Relaxed structures: WMo3Se6Te2

In WMo3Se6Te2, one Te atom in 4 was replaced by Br or Sb. All runs used one cell of 24 atoms, in which the atoms and the lattice relaxed.

WMo3Se6Te2 (Pmm2), relaxed in r2SCAN+D3(BJ) (VASP):
{"group": "Pmm2", "cell": {"a": 3.364, "b": 13.366, "c": 5.811}, "sites": [["Mo", "1a", 0, 0, 0.6661], ["Mo", "1c", 0.5, 0, 0.1652], ["Mo", "1d", 0.5, 0.5, 0.8244], ["Se", "2g", 0, 0.1224, 0.3329], ["Se", "2g", 0, 0.3752, 0.6693], ["Se", "2h", 0.5, 0.1228, 0.8315], ["Te", "2h", 0.5, 0.3625, 0.1658], ["W", "1b", 0, 0.5, 0.3452]]}

WMo3Se6Te2 (Pmm2), relaxed in rev-vdW-DF2 (VASP):
{"group": "Pmm2", "cell": {"a": 3.365, "b": 13.377, "c": 5.811}, "sites": [["Mo", "1a", 0, 0, 0.6662], ["Mo", "1c", 0.5, 0, 0.1652], ["Mo", "1d", 0.5, 0.5, 0.8248], ["Se", "2g", 0, 0.1237, 0.3329], ["Se", "2g", 0, 0.3738, 0.6695], ["Se", "2h", 0.5, 0.1242, 0.8315], ["Te", "2h", 0.5, 0.3609, 0.1657], ["W", "1b", 0, 0.5, 0.3448]]}

Br substituting for Te in WMo3Se6Te2 (Pmm2), 1 in 4, relaxed in r2SCAN+D3(BJ) (VASP):
24
Lattice="-3.3408 -0.0032 -5.7952 3.3408 -0.0032 -5.7952 0 -13.2734 -0.0073" pbc="T T T"
Se -0.002 -11.652 -9.662
Se 0.005 -1.667 -9.656
W 0.001 -6.612 -9.556
Se -0.009 -8.313 -7.727
Se 0.015 -4.903 -7.719
Mo 0 -0.023 -7.726
Mo -1.67 -6.605 -6.881
Se -1.67 -11.646 -6.775
Se 1.67 -11.648 -6.772
Mo 1.67 -6.615 -6.845
Se -1.67 -1.67 -6.758
Se 1.67 -1.665 -6.764
Te -1.67 -8.449 -4.861
Te 1.67 -8.446 -4.832
Br -1.67 -4.928 -4.841
Te 1.67 -4.781 -4.843
Mo -1.67 -0.015 -4.832
Mo 1.67 -0.022 -4.831
Se 0.002 -11.649 -3.867
Se -0.005 -1.663 -3.861
W -0.001 -6.609 -3.76
Se 0.009 -8.31 -1.932
Se -0.015 -4.9 -1.924
Mo 0 -0.02 -1.931

Br substituting for Te in WMo3Se6Te2 (Pmm2), 1 in 4, relaxed in rev-vdW-DF2 (VASP):
24
Lattice="-3.3395 -0.0027 -5.7817 3.3395 -0.0027 -5.7817 0 -13.29 -0.0061" pbc="T T T"
Se -0.002 -11.645 -9.64
W 0.02 -6.62 -9.558
Se 0.006 -1.685 -9.635
Se -0.014 -8.332 -7.708
Se 0.01 -4.899 -7.701
Mo -0.001 -0.022 -7.707
Se -1.67 -11.638 -6.761
Se 1.67 -11.64 -6.758
Mo -1.67 -6.613 -6.819
Mo 1.67 -6.625 -6.817
Se 1.67 -1.687 -6.752
Se -1.67 -1.691 -6.745
Te -1.67 -8.513 -4.842
Te 1.67 -8.481 -4.816
Br -1.67 -4.893 -4.828
Te 1.67 -4.758 -4.83
Mo -1.67 -0.012 -4.824
Mo 1.67 -0.02 -4.823
Se 0.002 -11.643 -3.858
Se -0.006 -1.683 -3.854
W -0.02 -6.617 -3.776
Se 0.014 -8.329 -1.926
Se -0.01 -4.897 -1.919
Mo 0.001 -0.019 -1.926

Sb substituting for Te in WMo3Se6Te2 (Pmm2), 1 in 4, spin-polarized, relaxed in r2SCAN+D3(BJ) (VASP):
24
Lattice="-3.3375 0.0022 -5.8056 3.3375 0.0022 -5.8056 0 -13.4537 0.005" pbc="T T T"
Se 0 -11.808 -9.671
Se -0.001 -1.636 -9.676
W 0.067 -6.741 -9.603
Mo 0.001 -13.448 -7.739
Se -0.002 -8.408 -7.728
Se 0.001 -5.055 -7.726
Mo 1.669 -6.728 -6.851
Se -1.669 -11.805 -6.775
Se 1.669 -11.802 -6.774
Mo -1.669 -6.739 -6.792
Se -1.669 -1.642 -6.784
Se 1.669 -1.643 -6.78
Sb -1.669 -4.751 -4.86
Mo 1.669 -13.449 -4.841
Te -1.669 -8.624 -4.847
Te 1.669 -8.55 -4.831
Te 1.669 -4.909 -4.838
Mo -1.669 0.001 -4.846
Se 0 -11.81 -3.865
Se 0.001 -1.639 -3.87
W -0.067 -6.743 -3.797
Mo -0.001 -13.45 -1.933
Se 0.002 -8.411 -1.922
Se -0.001 -5.057 -1.92
